Sn3Si5 (P-43m)

This crystal was derived from Si (Fd-3m) by replacing 37.5% of the Si by Sn in an ordered pattern.

We optimised the atoms and lattice with plane-wave PBEsol in VASP, keeping the symmetry. We then ran the hybrid HSE06 (VASP) and r2SCAN (GPAW) on the result. For comparison we relaxed it with the machine-learned potential PET-OMat-S.

Computing times, on virtual CPUs of a shared server
Method | k-points | One run
PBEsol (VASP) | 6×6×6 | not given
r2SCAN (GPAW) | 6×6×6 | 3 min on 2 CPUs
HSE06 (VASP) | 3×3×3 | not given
PET-OMat-S | n/a | under 1 s on 1 CPU
One run is the wall time to compute the 8-atom cell from scratch, at fixed geometry with those k-points, plus any analysis of its bands, orbitals and charges, which differs between methods.

The HSE06 k-mesh misses a band edge, which was reached by a step of 0.36 eV along the PBEsol bands.

Property | Method and value
Band gap (eV) | PBEsol gives 0.43, HSE06 gives 1.08, r2SCAN gives 0.72
Formation energy (eV/atom) | PBEsol gives 0.134, PET-OMat-S gives 0.148
Volume per atom (Å³) | PBEsol gives 25.01, PET-OMat-S gives 25.79
Bulk modulus (GPa) | PBEsol gives 68, PET-OMat-S gives 61
Harmonic-mean electron mass (m_e) | PBEsol gives 0.166
Harmonic-mean hole mass (m_e) | PBEsol gives 0.16
Shear modulus (GPa) | PBEsol gives 42, PET-OMat-S gives 38
Highest TO phonon at Γ (cm⁻¹) | PBEsol gives 424, PET-OMat-S gives 411

In PBEsol the gap is indirect; the valence edge is mainly Si p and Sn p; the conduction edge is mainly Si s.

At 0 K, PBEsol finds no imaginary vibration at the zone centre. In PBEsol it is unstable against its elements.

The crystal is cubic (P-43m). Its primitive cell in extended XYZ format, in Å:
8
Lattice="-5.8489 0 0 0 0 5.8489 0 5.8489 0" pbc="T T T"
Si -1.462 4.387 4.387
Si -2.848 3.001 3.001
Si -2.848 5.773 5.773
Si -0.076 5.773 3.001
Si -0.076 3.001 5.773
Sn -1.462 1.462 1.462
Sn -4.387 1.462 4.387
Sn -4.387 4.387 1.462